Relaxed structures: Ge2Sb4Se3Te5

In Ge2Sb4Se3Te5, one Te atom in 15 (site 5 of 5) was replaced by As or Bi. All runs used one cell of 42 atoms, in which the atoms and the lattice relaxed.

As substituting for Te (site 5 of 5) in Ge2Sb4Se3Te5 (Cm), 1 in 15, relaxed in r2SCAN+rVV10:
42
Lattice="0 -7.1452 0.0024 -6.2138 3.5726 -0.0012 0 2.3906 -27.1278" pbc="T T T"
Se -4.143 -2.279 -25.271
Se -6.139 1.167 -25.268
Se -2.146 1.167 -25.268
Sb -4.143 0.032 -23.597
Sb -2.068 -3.544 -23.402
Sb -0.003 0.029 -23.403
Se -4.143 2.502 -21.951
Se -0.082 -4.778 -21.946
Se -1.989 -1.205 -21.947
Te -4.143 -2.383 -19.095
Te -6.202 1.171 -19.096
Te -2.083 1.171 -19.096
Ge -2.071 -3.581 -17.671
Ge -4.143 -0.008 -17.652
Ge 0 -0.008 -17.672
Te 0.001 -4.77 -15.457
Te -2.072 -1.198 -15.458
Te -4.143 2.375 -15.46
Sb -4.143 -2.381 -13.663
Sb -6.213 1.191 -13.664
Sb -2.072 1.191 -13.664
Te -2.071 -3.569 -11.659
Te -4.143 0.003 -11.66
Te 0 0.004 -11.66
Sb -0.002 -4.752 -9.551
Sb -2.07 -1.18 -9.553
Sb -4.143 2.393 -9.555
Te -4.143 -2.368 -7.81
Te -6.213 1.205 -7.809
Te -2.072 1.205 -7.809
Se -2.044 -3.598 -5.088
Se -4.143 0.016 -5.089
Se -0.027 -0.025 -5.089
Ge -0.007 -4.771 -3.878
Ge -2.064 -1.198 -3.879
Ge -4.143 2.365 -3.879
Te -0.001 -2.384 -1.76
Te -2.07 1.189 -1.761
As -4.143 -2.383 -1.623
Sb -4.143 -0.15 -0.054
Sb -6.076 -3.495 -0.049
Sb -2.209 -3.495 -0.049

As substituting for Te (site 5 of 5) in Ge2Sb4Se3Te5 (Cm), 1 in 15, relaxed in rVV10:
42
Lattice="0 -7.3224 -0.0023 -6.3643 3.6612 0.0011 0 2.4321 -27.2897" pbc="T T T"
Se -4.243 -2.382 -25.394
Se -6.312 1.189 -25.39
Se -2.174 1.189 -25.39
Sb -4.243 0.012 -23.648
Sb -2.119 -3.651 -23.518
Sb -0.002 0.01 -23.517
Se -0.049 -4.9 -22.027
Se -2.072 -1.239 -22.026
Se -4.243 2.504 -22.026
Te -4.243 -2.448 -19.333
Te -6.354 1.197 -19.332
Te -2.131 1.197 -19.332
Ge -2.121 -3.676 -17.885
Ge -4.243 -0.015 -17.869
Ge 0 -0.015 -17.884
Te -0.001 -4.894 -15.556
Te -2.121 -1.232 -15.555
Te -4.243 2.428 -15.555
Sb -4.243 -2.448 -13.739
Sb -6.364 1.213 -13.734
Sb -2.122 1.213 -13.734
Te -2.121 -3.666 -11.714
Te -4.243 -0.005 -11.713
Te 0 -0.004 -11.713
Sb -0.001 -4.879 -9.541
Sb -2.12 -1.218 -9.54
Sb -4.243 2.442 -9.54
Te -4.243 -2.437 -7.786
Te 0 -2.437 -7.783
Te -2.122 1.224 -7.782
Se -2.099 -3.686 -5.191
Se -4.243 0.011 -5.192
Se -0.022 -0.024 -5.19
Ge -6.359 -1.235 -3.951
Ge -2.127 -1.235 -3.951
Ge -4.243 2.436 -3.95
Te -0.001 -2.442 -1.745
Te -2.121 1.219 -1.744
As -4.243 -2.441 -1.63
Sb -6.222 -3.579 -0.024
Sb -2.264 -3.579 -0.024
Sb -4.243 -0.156 -0.027

Bi substituting for Te (site 5 of 5) in Ge2Sb4Se3Te5 (Cm), 1 in 15, relaxed in r2SCAN+rVV10:
42
Lattice="0 -7.1811 0.0036 -6.2428 3.5905 -0.0018 0 2.407 -27.1825" pbc="T T T"
Sb -6.19 -1.153 -27.14
Sb -2.134 -1.153 -27.14
Sb -4.162 2.356 -27.139
Se -4.162 -2.241 -25.258
Se -6.13 1.159 -25.257
Se -2.193 1.159 -25.257
Sb -4.162 0.036 -23.605
Sb -2.078 -3.555 -23.392
Sb -0.003 0.036 -23.394
Se -0.114 -4.814 -21.951
Se -1.967 -1.223 -21.953
Se -4.162 2.561 -21.96
Te -4.162 -2.392 -19.116
Te -6.227 1.172 -19.118
Te -2.097 1.172 -19.118
Ge -2.081 -3.601 -17.702
Ge -4.162 -0.01 -17.678
Ge 0 -0.011 -17.704
Te 0 -4.793 -15.488
Te -2.081 -1.203 -15.49
Te -4.162 2.387 -15.493
Sb -4.162 -2.393 -13.708
Sb 0 -2.393 -13.703
Sb -2.081 1.197 -13.705
Te -2.08 -3.586 -11.706
Te -4.162 0.004 -11.706
Te -0.001 0.005 -11.708
Sb -0.001 -4.774 -9.612
Sb -2.08 -1.184 -9.614
Sb -4.162 2.407 -9.615
Te -4.162 -2.377 -7.875
Te -6.242 1.212 -7.878
Te -2.082 1.212 -7.878
Se -2.087 -3.597 -5.145
Se -4.162 -0.017 -5.143
Se -6.237 3.584 -5.148
Ge -0.027 -4.782 -3.95
Ge -2.054 -1.191 -3.952
Ge -4.162 2.359 -3.952
Bi -4.162 -2.391 -1.796
Te -0.001 -2.394 -1.705
Te -2.08 1.196 -1.707

Bi substituting for Te (site 5 of 5) in Ge2Sb4Se3Te5 (Cm), 1 in 15, relaxed in rVV10:
42
Lattice="0 -7.3545 -0.0017 -6.3894 3.6773 0.0008 0 2.445 -27.3767" pbc="T T T"
Sb -6.337 -1.198 -27.304
Sb -2.182 -1.198 -27.304
Sb -4.26 2.393 -27.304
Se -4.26 -2.34 -25.412
Se -6.295 1.173 -25.41
Se -2.224 1.173 -25.41
Sb -4.26 0.013 -23.688
Sb -2.127 -3.663 -23.52
Sb -0.002 0.014 -23.519
Se -0.073 -4.932 -22.055
Se -2.057 -1.255 -22.054
Se -4.26 2.549 -22.057
Te -4.26 -2.459 -19.369
Te -6.376 1.199 -19.368
Te -2.143 1.199 -19.368
Ge -2.13 -3.695 -17.927
Ge -4.26 -0.018 -17.912
Ge 0 -0.018 -17.926
Te 0 -4.915 -15.606
Te -2.13 -1.238 -15.605
Te -4.26 2.439 -15.605
Sb -4.26 -2.459 -13.802
Sb 0 -2.46 -13.795
Sb -2.13 1.217 -13.794
Te -2.129 -3.682 -11.777
Te -4.26 -0.004 -11.774
Te -0.001 -0.005 -11.777
Sb 0 -4.902 -9.62
Sb -2.13 -1.224 -9.619
Sb -4.26 2.454 -9.617
Te -4.26 -2.448 -7.867
Te -6.389 1.229 -7.868
Te -2.131 1.229 -7.868
Se -2.138 -3.683 -5.263
Se -4.26 -0.019 -5.26
Se -6.381 3.671 -5.261
Ge -0.018 -4.902 -4.041
Ge -2.112 -1.225 -4.04
Ge -4.26 2.424 -4.038
Bi -4.26 -2.449 -1.799
Te -0.001 -2.45 -1.697
Te -2.129 1.227 -1.696
